Relaxed structures: TiNbRu4Al2

In TiNbRu4Al2, every Ru atom was replaced by Co or Ni. Each began in the structure of TiNbRu4Al2, and the atoms and the lattice relaxed within its symmetry.

TiNbNi4Al2 (R-3m), held on the lattice of TiNbRu4Al2, relaxed in PBE:
{"group": "R-3m", "cell": {"a": 4.342, "c": 21.25}, "sites": [["Al", "6c", 0, 0, 0.2493], ["Nb", "3a", 0, 0, 0], ["Ni", "6c", 0, 0, 0.124], ["Ni", "6c", 0, 0, 0.3767], ["Ti", "3b", 0, 0, 0.5]]}
